Relaxed structures: Sr3CuIrO6

In Sr3CuIrO6, every Ir atom was replaced by Ti, Mo or Ru. Each began in the structure of Sr3CuIrO6, and the atoms and the lattice relaxed within its symmetry.

Sr3CuIrO6 (C2/c), relaxed in PBEsol (VASP):
{"group": "C2/c", "cell": {"a": 9.333, "b": 9.604, "c": 6.662, "beta": 91.11}, "sites": [["Cu", "4e", 0, 0.3046, 0.25], ["Ir", "4d", 0.25, 0.25, 0.5], ["O", "8f", 0.0585, 0.3417, 0.5377], ["O", "8f", 0.1437, 0.0762, 0.4255], ["O", "8f", 0.2143, 0.3182, 0.2178], ["Sr", "4e", 0, 0.1025, 0.75], ["Sr", "8f", 0.1831, 0.4265, 0.8808]]}
